CdFeNb2O7 (Ima2)

The starting structure is that of Cd2Nb2O7 (Ima2), with the Cd on one of its sites replaced by Fe.

VASP relaxed the atoms and the lattice in PBE+U, with PBE PAW potentials (O, Fe_pv, Nb_pv, Cd), a 520 eV cutoff, Gaussian smearing of 0.05 eV, U = 5.3 eV on Fe d and 4×4×4 k-points along the computed cell's own vectors. r2SCAN was run once at that geometry, with no U, from the same starting spins. The spins are collinear and spin–orbit coupling is left out, so no moment has an orbital part. An atom's moment is the part within a sphere round it, so the atoms' moments needn't add up to the cell's. In a test, such moments on V to Ni lay typically 0.2 to 0.4 μB from measured ordered moments. In a test, a search of spin orders like the one below ended with antiparallel spins for three in four known antiferromagnets, and with parallel ones for seven in eight ferromagnets.

Computing times, on virtual CPUs of a shared Intel Xeon server
Method | k-points | Work | Runs | Total CPU time
PBE+U (VASP) | 4×4×4 | 1 cell of 22 atoms, relaxed | 6 | 4.5 h
r2SCAN (VASP) | 4×4×4 | 1 cell of 22 atoms, fixed geometry | 1 | 1.7 h
A total includes any relaxation, mostly from another method's geometry, and further runs for band edges, spin states, other properties or references, whose cells and meshes can differ.

The PBE+U formation energy is against the pure elements, each relaxed by the same method but with no U on Fe. It includes the fitted corrections of Wang et al. (2021) that the Materials Project uses: −0.687 eV for each O and −2.256 eV for each Fe. In a test on known compounds, such values lay typically 0.05 eV per atom from measured enthalpies, and over 0.18 in one case of ten. It doesn't show whether the crystal is stable against other compounds.

The crystal is orthorhombic (Ima2). Its 22-atom cell in extended XYZ format, in Å:
22
Lattice="-3.6863 5.2256 3.7907 3.6863 -5.2256 3.7907 3.6863 5.2256 -3.7907" pbc="T T T"
O 3.278 -1.273 1.606
O 1.843 4.059 -0.128
O 1.843 4.502 3.934
O 1.843 -1.845 3.876
O 4.095 3.952 -2.185
O -0.43 3.864 2.498
O 0.43 6.587 2.498
O 1.843 1.167 3.663
O -0.43 1.361 6.289
O 1.843 7.071 0.086
O 4.095 1.273 1.606
O 4.117 3.864 2.498
O -0.408 1.273 1.606
O 1.843 0.723 0.144
Fe 0 0 3.352
Fe 3.686 0 3.352
Nb -1.843 2.625 5.559
Nb 0 0 7.548
Nb 0 5.226 3.757
Nb 5.529 2.601 1.769
Cd 1.843 2.612 1.765
Cd 1.843 2.613 5.556

Spin moments in μB, in the same order of atoms:
PBE+U: −0.01 0.00 0.00 0.00 0.01 0.00 0.00 0.00 0.00 0.00 −0.01 0.00 0.01 0.00 3.76 −3.76 0.00 0.00 0.00 0.00 0.00 0.00
r2SCAN: −0.03 0.00 0.00 0.00 0.03 0.00 0.00 0.00 0.00 0.00 −0.03 0.00 0.03 0.00 3.66 −3.66 0.00 0.00 0.00 0.00 0.00 0.00

Net spin moment of the 22-atom cell: PBE+U gives 0.00 μB, r2SCAN gives 0.00 μB
Formation energy: PBE+U gives −2.428 eV/atom
Volume: PBE+U gives 13.28 Å³ per atom

In PBE+U the state given has antiparallel spins that cancel, and a gap at the computed k-points. Its spins started with sizes of 5 μB on Fe. The crystal was first relaxed from a start with parallel spins, and one other pattern of signs was then tried at that geometry. That lay 2 meV per atom of Fe below the first state, so it was relaxed in its turn and is the one given. The first had parallel spins, with a net moment of 8.00 μB for this cell. So small a difference leaves the true order open. The relaxation kept the symmetry of the atoms and their starting spins. Any distortions of under 0.02 Å were then averaged out.